TiNbSe4 (P-3m1)

This crystal was built from TiSnSe4 (P-3m1; itself made from SnSe2 by substitution) by replacing Sn by Nb.

Method
We optimised the atoms and lattice with plane-wave r2SCAN+D3(BJ) in our DFT code, keeping the symmetry. For comparison we relaxed it with the hybrid HSE06+D3(BJ) (our DFT code) and rVV10 (our DFT code).

Computing times, on virtual CPUs of a shared AMD EPYC server
Method | k-points | One run
r2SCAN+D3(BJ) (our DFT code) | 11×11×3 | 38 s on 1 CPU
r2SCAN+D3(BJ) (VASP) | 11×11×3 | not given
rVV10 (our DFT code) | 11×11×3 | 26 s on 1 CPU
MS-PBEl (VASP) | 11×11×3 | not given
r2SCAN (GPAW) | 11×11×3 | not given
HSE06+D3(BJ) (our DFT code) | 9×9×3 | 30 s on 4 CPUs
PBEsol+DMFT (w2dynamics) | 12×12×4 | not given
One run is the wall time to compute the 6-atom cell from scratch, at fixed geometry with those k-points, plus any analysis of its bands, orbitals and charges, which differs between methods. DMFT's k-points and times are for primitive cells, which can have fewer atoms, and one run covers its bands and all the iterations of its loop.

HSE06+D3(BJ) (our DFT code): In tests on layered crystals, this functional made a layer's own lattice about 1% too small, and put the layers about 3% too close. HSE06+D3(BJ) tends to make a metal's bands too wide and its moments too large, so a GGA is often nearer to measurement. The density of states is a broadened average over interpolated bands, and can be 20% or more from the value at the Fermi level itself.

Structure
The crystal is trigonal (P-3m1). Its primitive cell in POSCAR format:
TiNbSe4
1.0
3.5101 0 0
-1.755 3.0398 0
0 0 12.2746
Ti Se Nb
1 4 1
Direct
0 0 0.5
0.6667 0.3333 0.3752
0.3333 0.6667 0.133
0.6667 0.3333 0.867
0.3333 0.6667 0.6248
0 0 0

Properties
Property | Method and value
Formation energy (eV/atom) | r2SCAN+D3(BJ) gives −1.130, HSE06+D3(BJ) gives −1.100, rVV10 gives −0.930
Volume per atom (Å³) | r2SCAN+D3(BJ) gives 21.83, HSE06+D3(BJ) gives 20.04, rVV10 gives 22.58
Bulk modulus (GPa) | HSE06+D3(BJ) gives 53, rVV10 gives 41
Density of states at E_F (states/eV per atom) | r2SCAN+D3(BJ) gives 0.47, HSE06+D3(BJ) gives 0.38, rVV10 gives 0.54
Shear modulus (GPa) | HSE06+D3(BJ) gives 41, rVV10 gives 25
Highest phonon at Γ (cm⁻¹) | r2SCAN+D3(BJ) gives 325, HSE06+D3(BJ) gives 359, rVV10 gives 296

It has no band gap in r2SCAN+D3(BJ), and the states at the Fermi level are mainly Nb d and Ti d. It has none in HSE06+D3(BJ) either. Dynamical mean-field theory (PBEsol+DMFT in w2dynamics; U = 3 eV and J = 0.48 eV on Nb d; U = 3.7 eV and J = 0.57 eV on Ti d; a static U of 3 eV on Se p) describes the paramagnet at 600 K. Such results depend on U and J, and some true Mott insulators stay metals. The paramagnet is a Fermi liquid. It has a mass enhancement of 1.1 and no large unscreened d moment.

Stability
At 0 K, r2SCAN+D3(BJ) finds no imaginary vibration at the zone centre.